Computed properties of PdPtTe4O10 (P-1)

This crystal was modelled from PtSe2O5 (C2/c; itself made from PdSe2O5 by substitution) by replacing 50% of the Pt by Pd in an ordered pattern, then replacing Se by Te.

We optimised the atoms and lattice with plane-wave rVV10 in our DFT code, keeping the symmetry. We then ran the hybrid HSE06@PBE (GPAW) and r2SCAN (VASP) on the result.

Computing times, on virtual CPUs of a shared Intel Xeon (Granite Rapids) server
Method | k-points | One run
rVV10 (our DFT code) | 4×4×3 | 2 min on 1 CPU
r2SCAN (VASP) | 4×4×3 | not given
HSE06@PBE (GPAW) | 3×3×2 | not given
One run is the wall time to compute the 16-atom cell from scratch, at fixed geometry with those k-points, plus any analysis of its bands, orbitals and charges, which differs between methods.

The HSE06@PBE k-mesh misses a band edge, which was reached by a step of 0.14 eV along the rVV10 bands. Spin-orbit coupling is left out of the properties listed below, though the crystal holds Pt and Te. The geometry comes from the rVV10 functional, which tends to make lattice constants too large, by up to about 3%.

Property | Method and value
Band gap (eV) | rVV10 gives 0.50, HSE06@PBE gives 1.93, r2SCAN gives 0.70
Formation energy (eV/atom) | rVV10 gives −0.905
Volume per atom (Å³) | rVV10 gives 15.26
Bulk modulus (GPa) | rVV10 gives 46

In rVV10 the gap is nearly direct; the valence edge is mainly Pt d and Pd d; the conduction edge is mainly Pd d and O p.

At 0 K, rVV10 finds no imaginary vibration at the zone centre.

The crystal is triclinic (P-1). Its primitive cell in fractional coordinates:
a, b, c = 6.822, 6.838, 7.495 Å; α, β, γ = 109.13°, 107.93°, 48.16°
O 0.6373 0.0943 0.3639
O 0.8922 0.3743 0.1199
O 0.3627 0.9057 0.6361
O 0.1078 0.6257 0.8801
O 0.4233 0.5806 0.2585
O 0.5767 0.4194 0.7415
O 0.0895 0.633 0.4802
O 0.3675 0.9051 0.0305
O 0.9105 0.367 0.5198
O 0.6325 0.0949 0.9695
Te 0.298 0.3861 0.6625
Te 0.6084 0.6994 0.8343
Te 0.3916 0.3006 0.1657
Te 0.702 0.6139 0.3375
Pd 0 0 0.5
Pt 0 0 0